Relaxed structures: Li6O2ClBr

One point defect at a time was put into Li6O2ClBr: Br-on-Cl antisite; Br vacancy; Cl-on-Br antisite. The perfect cell has 40 atoms. Its lattice was held, and the atoms relaxed.

A neutral Br-on-Cl antisite in Li6O2ClBr (P4/mmm), 40-atom cell, relaxed in r2SCAN (our DFT code):
{"group": "I4/mmm", "cell": {"a": 7.804, "c": 15.613}, "sites": [["Br", "2a", 0, 0, 0], ["Br", "4d", 0, 0.5, 0.25], ["Br", "4e", 0, 0, 0.2495], ["Cl", "2b", 0, 0, 0.5], ["Cl", "4c", 0, 0.5, 0], ["Li", "8f", 0.25, 0.25, 0.25], ["Li", "8h", 0.2474, 0.2474, 0.5], ["Li", "16n", 0, 0.2487, 0.3776], ["Li", "16n", 0, 0.2528, 0.1226], ["O", "16m", 0.2487, 0.2487, 0.3768]]}

A neutral Br-on-Cl antisite in Li6O2ClBr (P4/mmm), 40-atom cell, relaxed in PBEsol (VASP):
{"group": "I4/mmm", "cell": {"a": 7.78, "c": 15.565}, "sites": [["Br", "2a", 0, 0, 0], ["Br", "4d", 0, 0.5, 0.25], ["Br", "4e", 0, 0, 0.2494], ["Cl", "2b", 0, 0, 0.5], ["Cl", "4c", 0, 0.5, 0], ["Li", "8f", 0.25, 0.25, 0.25], ["Li", "8h", 0.2474, 0.2474, 0.5], ["Li", "16n", 0, 0.2488, 0.3775], ["Li", "16n", 0, 0.2527, 0.1227], ["O", "16m", 0.2488, 0.2488, 0.3766]]}

A neutral Br vacancy in Li6O2ClBr (P4/mmm), 40-atom cell, spin-polarized, relaxed in r2SCAN (our DFT code):
{"group": "I4/mmm", "cell": {"a": 7.804, "c": 15.613}, "sites": [["Br", "2b", 0, 0, 0.5], ["Br", "4c", 0, 0.5, 0], ["Cl", "4d", 0, 0.5, 0.25], ["Cl", "4e", 0, 0, 0.2523], ["Li", "8f", 0.25, 0.25, 0.25], ["Li", "8h", 0.2453, 0.2453, 0], ["Li", "16n", 0, 0.2471, 0.1274], ["Li", "16n", 0, 0.2517, 0.373], ["O", "16m", 0.2478, 0.2478, 0.1265]]}

A neutral Br vacancy in Li6O2ClBr (P4/mmm), 40-atom cell, spin-polarized, relaxed in PBEsol (VASP):
{"group": "I4/mmm", "cell": {"a": 7.78, "c": 15.565}, "sites": [["Br", "2b", 0, 0, 0.5], ["Br", "4c", 0, 0.5, 0], ["Cl", "4d", 0, 0.5, 0.25], ["Cl", "4e", 0, 0, 0.2519], ["Li", "8f", 0.25, 0.25, 0.25], ["Li", "8h", 0.2458, 0.2458, 0], ["Li", "16n", 0, 0.2476, 0.1274], ["Li", "16n", 0, 0.2514, 0.373], ["O", "16m", 0.2481, 0.2481, 0.1264]]}

A neutral Cl-on-Br antisite in Li6O2ClBr (P4/mmm), 40-atom cell, relaxed in r2SCAN (our DFT code):
{"group": "I4/mmm", "cell": {"a": 7.804, "c": 15.613}, "sites": [["Br", "2b", 0, 0, 0.5], ["Br", "4c", 0, 0.5, 0], ["Cl", "2a", 0, 0, 0], ["Cl", "4d", 0, 0.5, 0.25], ["Cl", "4e", 0, 0, 0.2504], ["Li", "8f", 0.25, 0.25, 0.25], ["Li", "8h", 0.2468, 0.2468, 0], ["Li", "16n", 0, 0.2477, 0.1276], ["Li", "16n", 0, 0.2511, 0.3724], ["O", "16m", 0.2488, 0.2488, 0.1268]]}

A neutral Cl-on-Br antisite in Li6O2ClBr (P4/mmm), 40-atom cell, relaxed in PBEsol (VASP):
{"group": "I4/mmm", "cell": {"a": 7.78, "c": 15.565}, "sites": [["Br", "2b", 0, 0, 0.5], ["Br", "4c", 0, 0.5, 0], ["Cl", "2a", 0, 0, 0], ["Cl", "4d", 0, 0.5, 0.25], ["Cl", "4e", 0, 0, 0.2505], ["Li", "8f", 0.25, 0.25, 0.25], ["Li", "8h", 0.2469, 0.2469, 0], ["Li", "16n", 0, 0.2478, 0.1275], ["Li", "16n", 0, 0.251, 0.3725], ["O", "16m", 0.2488, 0.2488, 0.1267]]}
